Crystal record: Sb4S3Te3 (R3m)

This crystal was built from Bi4S3Te3 (R3m) by replacing Bi by Sb.

Method
We optimised the atoms and lattice with plane-wave PBE+D3(BJ) in VASP, keeping the symmetry. We then ran r2SCAN (VASP) on the result.

Computing times, on virtual CPUs of a shared server
Method | k-points | One run
PBE+D3(BJ) (VASP) | 7×7×7 | 5.8 min on 1 CPU
r2SCAN (VASP) | 7×7×7 | 10 min on 2 CPUs
One run is the wall time to compute the 10-atom cell from scratch, at fixed geometry with those k-points, plus any analysis of its bands, orbitals and charges, which differs between methods.

Spin-orbit coupling is left out of the properties listed below, though the crystal holds Te. The formation energy's elemental references include the S8 molecule.

Structure
The crystal is trigonal (R3m). Its primitive cell in extended XYZ format, in Å:
10
Lattice="-2.0371 3.5284 0 2.0371 3.5284 0 0 -2.3523 -18.9222" pbc="T T T"
S 0 0 -0.224
S 0 2.352 -9.361
S 0 2.352 -3.235
Te 0 4.705 -12.809
Te 0 0 -5.876
Te 0 2.352 -15.647
Sb 0 4.705 -7.655
Sb 0 0 -17.445
Sb 0 4.705 -1.89
Sb 0 0 -11.008

Properties
Band gap (eV): r2SCAN gives 0.24
Formation energy (eV/atom): PBE+D3(BJ) gives −0.243
Volume per atom (Å³): PBE+D3(BJ) gives 27.20